Relaxed structures from a DFT study of 2H-WSe2 (P63/mmc) with Ta on 2% of the W sites (3.2×10²⁰ cm⁻³); bulk layered crystal, periodic array of neutral dopants, at the undoped r2SCAN+rVV10 lattice

They can include metastable forms, forms that only their symmetry keeps from distorting, and reference structures, such as a clean host or a free molecule. Many lattices were held, and may come from another functional.

A doped cell (100 Se, 1 Ta and 49 W atoms), relaxed in r2SCAN+rVV10 on the undoped crystal's lattice:
150
Lattice="0 0 13.1509 16.5001 0 0 8.2501 14.2895 0" pbc="T T T"
Se 1.65 0.952 1.624
Se 4.95 0.952 1.621
Se 8.25 0.952 1.621
Se 11.55 0.952 1.624
Se 14.85 0.986 1.607
Se 3.3 3.811 1.621
Se 6.6 3.811 1.621
Se 9.9 3.811 1.621
Se 13.197 3.82 1.619
Se 16.503 3.82 1.619
Se 4.95 6.668 1.621
Se 8.25 6.668 1.621
Se 11.552 6.67 1.618
Se 14.85 6.671 1.619
Se 18.148 6.67 1.618
Se 6.6 9.527 1.624
Se 9.907 9.519 1.619
Se 13.202 9.525 1.619
Se 16.498 9.525 1.619
Se 19.793 9.519 1.619
Se 8.279 12.368 1.607
Se 11.56 12.382 1.619
Se 14.85 12.382 1.618
Se 18.14 12.382 1.619
Se 21.422 12.368 1.607
W 3.299 1.905 3.288
W 6.6 1.905 3.288
W 9.901 1.905 3.288
W 13.195 1.922 3.288
W 16.505 1.922 3.288
W 4.95 4.763 3.288
W 8.251 4.763 3.288
W 11.549 4.769 3.288
W 14.85 4.768 3.288
W 18.151 4.769 3.288
W 6.6 7.622 3.288
W 9.905 7.618 3.288
W 13.202 7.622 3.288
W 16.499 7.622 3.288
W 19.796 7.618 3.288
W 8.262 10.466 3.288
W 11.554 10.477 3.288
W 14.85 10.477 3.288
W 18.146 10.477 3.288
W 21.438 10.466 3.288
W 9.917 13.333 3.288
W 13.205 13.335 3.288
W 16.495 13.335 3.288
W 19.783 13.333 3.288
Ta 23.1 13.337 3.288
Se 1.65 0.952 4.952
Se 4.95 0.952 4.955
Se 8.25 0.952 4.955
Se 11.55 0.952 4.952
Se 14.85 0.986 4.969
Se 3.3 3.811 4.955
Se 6.6 3.811 4.955
Se 9.9 3.811 4.955
Se 13.197 3.82 4.956
Se 16.503 3.82 4.956
Se 4.95 6.668 4.955
Se 8.25 6.668 4.955
Se 11.552 6.67 4.957
Se 14.85 6.671 4.956
Se 18.148 6.67 4.957
Se 6.6 9.527 4.952
Se 9.907 9.519 4.956
Se 13.202 9.525 4.956
Se 16.498 9.525 4.956
Se 19.793 9.519 4.956
Se 8.279 12.368 4.969
Se 11.56 12.382 4.956
Se 14.85 12.382 4.957
Se 18.14 12.382 4.956
Se 21.422 12.368 4.969
Se 3.3 1.905 8.194
Se 6.6 1.905 8.195
Se 9.901 1.905 8.194
Se 13.2 1.905 8.194
Se 16.5 1.905 8.194
Se 4.95 4.763 8.195
Se 8.25 4.763 8.195
Se 11.55 4.763 8.195
Se 14.85 4.762 8.195
Se 18.15 4.763 8.195
Se 6.6 7.622 8.194
Se 9.9 7.621 8.195
Se 13.2 7.621 8.195
Se 16.5 7.621 8.195
Se 19.801 7.621 8.195
Se 8.25 10.479 8.194
Se 11.549 10.479 8.195
Se 14.85 10.479 8.195
Se 18.151 10.479 8.195
Se 21.451 10.479 8.194
Se 9.899 13.337 8.194
Se 13.2 13.337 8.195
Se 16.501 13.337 8.195
Se 19.801 13.337 8.194
Se 23.1 13.337 8.193
W 1.65 0.953 9.863
W 4.95 0.953 9.863
W 8.25 0.953 9.863
W 11.55 0.953 9.863
W 14.85 0.952 9.863
W 3.3 3.81 9.863
W 6.6 3.811 9.863
W 9.9 3.81 9.863
W 13.2 3.81 9.863
W 16.5 3.81 9.863
W 4.95 6.669 9.863
W 8.25 6.669 9.863
W 11.55 6.668 9.863
W 14.85 6.668 9.863
W 18.151 6.668 9.863
W 6.6 9.527 9.863
W 9.899 9.527 9.863
W 13.2 9.527 9.863
W 16.5 9.527 9.863
W 19.801 9.527 9.863
W 8.25 12.384 9.863
W 11.549 12.385 9.863
W 14.85 12.385 9.863
W 18.151 12.385 9.863
W 21.451 12.384 9.863
Se 3.3 1.905 11.532
Se 6.6 1.905 11.532
Se 9.901 1.905 11.532
Se 13.2 1.905 11.532
Se 16.5 1.905 11.532
Se 4.95 4.763 11.532
Se 8.25 4.763 11.532
Se 11.55 4.763 11.532
Se 14.85 4.762 11.532
Se 18.15 4.763 11.532
Se 6.6 7.622 11.532
Se 9.9 7.621 11.532
Se 13.2 7.621 11.531
Se 16.5 7.621 11.531
Se 19.801 7.621 11.532
Se 8.25 10.479 11.532
Se 11.549 10.479 11.532
Se 14.85 10.479 11.531
Se 18.151 10.479 11.532
Se 21.451 10.479 11.532
Se 9.899 13.337 11.532
Se 13.2 13.337 11.532
Se 16.501 13.337 11.532
Se 19.801 13.337 11.532
Se 23.1 13.337 11.533
